Relaxed structures: GeSiCSn

In GeSiCSn, every Si atom was replaced by Ti, Zr or Ta. Each began in the structure of GeSiCSn, and the atoms and the lattice relaxed within its symmetry.

GeSiCSn (R3m), unstable to distortion according to a learned potential, relaxed in rVV10:
{"group": "R3m", "cell": {"a": 3.136, "c": 25.935}, "sites": [["C", "3a", 0, 0, 0.8662], ["Ge", "3a", 0, 0, 0.414], ["Si", "3a", 0, 0, 0.5124], ["Sn", "3a", 0, 0, 0.9574]]}

GeTiCSn (R3m), unstable to distortion according to a learned potential, relaxed in rVV10 (doubtful):
{"group": "R3m", "cell": {"a": 3.276, "c": 26.017}, "sites": [["C", "3a", 0, 0, 0.1293], ["Ge", "3a", 0, 0, 0.5935], ["Sn", "3a", 0, 0, 0.0399], ["Ti", "3a", 0, 0, 0.4873]]}
